Relaxed structures: Pt3NiGe2Si2

Biaxial strain was applied to Pt3NiGe2Si2 in the (001) plane. Positive strain is tensile. Indices refer to the conventional cell of the ordered crystal (Pm). The atoms and the rest of the lattice relaxed, so that the only stress is the imposed one.

Pt3NiGe2Si2 (Pm), -3% biaxial strain in the (001) plane, relaxed in PBEsol (VASP):
{"group": "Pm", "cell": {"a": 5.41, "b": 3.457, "c": 6.166, "beta": 90.63}, "sites": [["Ge", "1a", 0.6702, 0, 0.9374], ["Ge", "1b", 0.802, 0.5, 0.4097], ["Ni", "1a", 0.4977, 0, 0.305], ["Pt", "1a", 0.0212, 0, 0.1972], ["Pt", "1b", 0.0059, 0.5, 0.807], ["Pt", "1b", 0.4887, 0.5, 0.6821], ["Si", "1a", 0.1878, 0, 0.5714], ["Si", "1b", 0.3265, 0.5, 0.0902]]}

Pt3NiGe2Si2 (Pm), -1.5% biaxial strain in the (001) plane, relaxed in PBEsol (VASP):
{"group": "Pm", "cell": {"a": 5.494, "b": 3.51, "c": 6.054, "beta": 90.5}, "sites": [["Ge", "1a", 0.6714, 0, 0.9342], ["Ge", "1b", 0.8031, 0.5, 0.4072], ["Ni", "1a", 0.4958, 0, 0.3058], ["Pt", "1a", 0.0217, 0, 0.1962], ["Pt", "1b", 0.0066, 0.5, 0.8074], ["Pt", "1b", 0.4877, 0.5, 0.6815], ["Si", "1a", 0.1877, 0, 0.5747], ["Si", "1b", 0.3259, 0.5, 0.093]]}

Pt3NiGe2Si2 (Pm), +1.5% biaxial strain in the (001) plane, relaxed in PBEsol (VASP):
{"group": "Pm", "cell": {"a": 5.661, "b": 3.617, "c": 5.858, "beta": 90.26}, "sites": [["Ge", "1a", 0.6747, 0, 0.9274], ["Ge", "1b", 0.8044, 0.5, 0.4029], ["Ni", "1a", 0.4907, 0, 0.3056], ["Pt", "1a", 0.0217, 0, 0.196], ["Pt", "1b", 0.0093, 0.5, 0.8082], ["Pt", "1b", 0.4861, 0.5, 0.6802], ["Si", "1a", 0.1884, 0, 0.5815], ["Si", "1b", 0.3247, 0.5, 0.0982]]}

Pt3NiGe2Si2 (Pm), +3% biaxial strain in the (001) plane, relaxed in PBEsol (VASP):
{"group": "Pm", "cell": {"a": 5.745, "b": 3.67, "c": 5.769, "beta": 90.13}, "sites": [["Ge", "1a", 0.676, 0, 0.9241], ["Ge", "1b", 0.8056, 0.5, 0.4014], ["Ni", "1a", 0.487, 0, 0.3048], ["Pt", "1a", 0.021, 0, 0.1963], ["Pt", "1b", 0.0115, 0.5, 0.8088], ["Pt", "1b", 0.4857, 0.5, 0.6792], ["Si", "1a", 0.1888, 0, 0.5849], ["Si", "1b", 0.3244, 0.5, 0.1006]]}

Pt3NiGe2Si2 (Pm), +3% biaxial strain in the (001) plane, other dimensions held, relaxed in PBEsol (VASP):
{"group": "Pm", "cell": {"a": 5.745, "b": 3.67, "c": 5.951, "beta": 90.39}, "sites": [["Ge", "1a", 0.6771, 0, 0.9267], ["Ge", "1b", 0.8037, 0.5, 0.4043], ["Ni", "1a", 0.4855, 0, 0.3025], ["Pt", "1a", 0.0188, 0, 0.1987], ["Pt", "1b", 0.0144, 0.5, 0.8071], ["Pt", "1b", 0.4893, 0.5, 0.6812], ["Si", "1a", 0.1913, 0, 0.5818], ["Si", "1b", 0.32, 0.5, 0.0976]]}
